Hexagonal Ca2FeSi3 from first principles

The starting structure is that of Ca2PtGe3 (P6/mmm), with Pt replaced by Fe, and Ge replaced by Si.

Method
VASP relaxed the atoms and the lattice in PBE, with PBE PAW potentials (Si, Ca_pv, Fe_pv), a 520 eV cutoff, Gaussian smearing of 0.1 eV and 3×3×6 k-points along the computed cell's own vectors. The spins are collinear and spin–orbit coupling is left out, so no moment has an orbital part. An atom's moment is the part within a sphere round it, so the atoms' moments needn't add up to the cell's. In a test, such moments on V to Ni lay typically 0.2 to 0.4 μB from measured ordered moments. In a test, a search of spin orders like the one below ended with antiparallel spins for three in four known antiferromagnets, and with parallel ones for seven in eight ferromagnets.

Computing times, on virtual CPUs of a shared Intel Xeon server
Method | k-points | Work | Runs | Total CPU time
PBE (VASP) | 3×3×6 | 1 cell of 12 atoms, relaxed | 7 | 15 h
A total includes any relaxation, mostly from another method's geometry, and further runs for band edges, spin states, other properties or references, whose cells and meshes can differ.

A machine-learned potential finds that the relaxed structure, once disturbed, distorts and gains about 834 meV per atom or more. The PBE formation energy is against the pure elements, each relaxed by the same method, and has no fitted corrections. In a test on known compounds, such values lay typically 0.05 eV per atom from measured enthalpies, and over 0.18 in one case of ten.

Structure
The crystal is hexagonal, P6/mmm (No. 191), with a = 9.261 Å, c = 4.206 Å. These and the sites are of the conventional cell, and the computed one has 12 atoms.

Element | Site | Position | Spin moment in PBE (μB)
Si | 6l | 0.1476, 0.2952, 0 | 0.01
Ca | 1b | 0, 0, 1/2 | 0.05
Ca | 3f | 0, 1/2, 0 | −0.06
Fe | 2c | 1/3, 2/3, 0 | 2.70

Results
Net spin moment of the 12-atom cell: PBE gives 5.47 μB
Formation energy: PBE gives 0.497 eV/atom
Volume: PBE gives 26.03 Å³ per atom

In PBE the state given has parallel spins, and no gap or one of under 0.1 eV. Its spins started with sizes of 3 μB on Fe. The crystal was first relaxed from a start with parallel spins, and two other patterns of signs were then tried at that geometry. The first state is the one given. The nearest other had antiparallel spins that cancel, and lay 92 meV per atom of Fe above it. An order that wasn't tried may lie lower. The relaxation kept the symmetry of the atoms and their starting spins. Any distortions of under 0.02 Å were then averaged out.

As the formation energy is positive, the crystal is unstable against its elements in this method.